Relaxed structures: NbWAl6

The amount of Zn in NbWAl6 was varied, by putting it in place of one Al atom (next to 8 Al and 4 W) in cells of 64, 32 and 16 atoms. In each cell the atoms and the lattice relaxed.

NbWAl6 (P4/mmm), relaxed in WC (Quantum ESPRESSO):
{"group": "P4/mmm", "cell": {"a": 3.826, "c": 8.414}, "sites": [["Al", "1b", 0, 0, 0.5], ["Al", "1c", 0.5, 0.5, 0], ["Al", "4i", 0, 0.5, 0.2455], ["Nb", "1d", 0.5, 0.5, 0.5], ["W", "1a", 0, 0, 0]]}

NbWAl6 (P4/mmm), relaxed in LAK (VASP):
{"group": "P4/mmm", "cell": {"a": 3.837, "c": 8.432}, "sites": [["Al", "1b", 0, 0, 0.5], ["Al", "1c", 0.5, 0.5, 0], ["Al", "4i", 0, 0.5, 0.2453], ["Nb", "1d", 0.5, 0.5, 0.5], ["W", "1a", 0, 0, 0]]}

Zn substituting for Al (next to 8 Al and 4 W) in NbWAl6 (P4/mmm), 2.08% Zn, relaxed in r2SCAN (our DFT code):
{"group": "I4/mmm", "cell": {"a": 10.795, "c": 16.801}, "sites": [["Al", "2b", 0, 0, 0.5], ["Al", "4c", 0, 0.5, 0], ["Al", "8h", 0.2496, 0.2496, 0], ["Al", "16m", 0.1248, 0.1248, 0.1211], ["Al", "16m", 0.1254, 0.1254, 0.3778], ["Al", "16n", 0, 0.2497, 0.2495], ["Al", "32o", 0.1247, 0.3752, 0.1237], ["Nb", "4d", 0, 0.5, 0.25], ["Nb", "4e", 0, 0, 0.25], ["Nb", "8f", 0.25, 0.25, 0.25], ["W", "8i", 0, 0.2581, 0], ["W", "8j", 0, 0.2563, 0.5], ["Zn", "2a", 0, 0, 0]]}

Zn substituting for Al (next to 8 Al and 4 W) in NbWAl6 (P4/mmm), 2.08% Zn, relaxed in PBEsol (our DFT code):
{"group": "I4/mmm", "cell": {"a": 10.775, "c": 16.787}, "sites": [["Al", "2b", 0, 0, 0.5], ["Al", "4c", 0, 0.5, 0], ["Al", "8h", 0.2496, 0.2496, 0], ["Al", "16m", 0.1246, 0.1246, 0.1212], ["Al", "16m", 0.1253, 0.1253, 0.3774], ["Al", "16n", 0, 0.2497, 0.2495], ["Al", "32o", 0.1248, 0.3751, 0.1236], ["Nb", "4d", 0, 0.5, 0.25], ["Nb", "4e", 0, 0, 0.2499], ["Nb", "8f", 0.25, 0.25, 0.25], ["W", "8i", 0, 0.2562, 0], ["W", "8j", 0, 0.2537, 0.5], ["Zn", "2a", 0, 0, 0]]}

Zn substituting for Al (next to 8 Al and 4 W) in NbWAl6 (P4/mmm), 4.17% Zn, relaxed in r2SCAN (our DFT code):
{"group": "I4/mmm", "cell": {"a": 7.627, "c": 16.8}, "sites": [["Al", "2a", 0, 0, 0], ["Al", "4c", 0, 0.5, 0], ["Al", "8f", 0.25, 0.25, 0.25], ["Al", "16n", 0, 0.2495, 0.1242], ["Al", "16n", 0, 0.2501, 0.3789], ["Nb", "4d", 0, 0.5, 0.25], ["Nb", "4e", 0, 0, 0.2521], ["W", "8h", 0.2413, 0.2413, 0], ["Zn", "2b", 0, 0, 0.5]]}

Zn substituting for Al (next to 8 Al and 4 W) in NbWAl6 (P4/mmm), 4.17% Zn, relaxed in PBEsol (our DFT code):
{"group": "I4/mmm", "cell": {"a": 7.613, "c": 16.787}, "sites": [["Al", "2a", 0, 0, 0], ["Al", "4c", 0, 0.5, 0], ["Al", "8f", 0.25, 0.25, 0.25], ["Al", "16n", 0, 0.2495, 0.1243], ["Al", "16n", 0, 0.2499, 0.379], ["Nb", "4d", 0, 0.5, 0.25], ["Nb", "4e", 0, 0, 0.2521], ["W", "8h", 0.2415, 0.2415, 0], ["Zn", "2b", 0, 0, 0.5]]}

Zn substituting for Al (next to 8 Al and 4 W) in NbWAl6 (P4/mmm), 8.33% Zn, relaxed in r2SCAN (our DFT code):
{"group": "I4/mmm", "cell": {"a": 5.382, "c": 16.817}, "sites": [["Al", "2b", 0, 0, 0.5], ["Al", "4d", 0, 0.5, 0.25], ["Al", "16m", 0.2492, 0.2492, 0.1227], ["Nb", "4e", 0, 0, 0.25], ["W", "4c", 0, 0.5, 0], ["Zn", "2a", 0, 0, 0]]}

Zn substituting for Al (next to 8 Al and 4 W) in NbWAl6 (P4/mmm), 8.33% Zn, relaxed in PBEsol (our DFT code):
{"group": "I4/mmm", "cell": {"a": 5.37, "c": 16.804}, "sites": [["Al", "2b", 0, 0, 0.5], ["Al", "4d", 0, 0.5, 0.25], ["Al", "16m", 0.249, 0.249, 0.1227], ["Nb", "4e", 0, 0, 0.25], ["W", "4c", 0, 0.5, 0], ["Zn", "2a", 0, 0, 0]]}

Zn substituting for Al (next to 8 Al and 4 W) in NbWAl6 (P4/mmm), 8.33% Zn, relaxed in WC (Quantum ESPRESSO):
{"group": "I4/mmm", "cell": {"a": 5.386, "c": 16.851}, "sites": [["Al", "2b", 0, 0, 0.5], ["Al", "4d", 0, 0.5, 0.25], ["Al", "16m", 0.249, 0.249, 0.1227], ["Nb", "4e", 0, 0, 0.25], ["W", "4c", 0, 0.5, 0], ["Zn", "2a", 0, 0, 0]]}

Zn substituting for Al (next to 8 Al and 4 W) in NbWAl6 (P4/mmm), 8.33% Zn, relaxed in LAK (VASP):
{"group": "I4/mmm", "cell": {"a": 5.412, "c": 16.897}, "sites": [["Al", "2b", 0, 0, 0.5], ["Al", "4d", 0, 0.5, 0.25], ["Al", "16m", 0.2495, 0.2495, 0.1228], ["Nb", "4e", 0, 0, 0.2499], ["W", "4c", 0, 0.5, 0], ["Zn", "2a", 0, 0, 0]]}
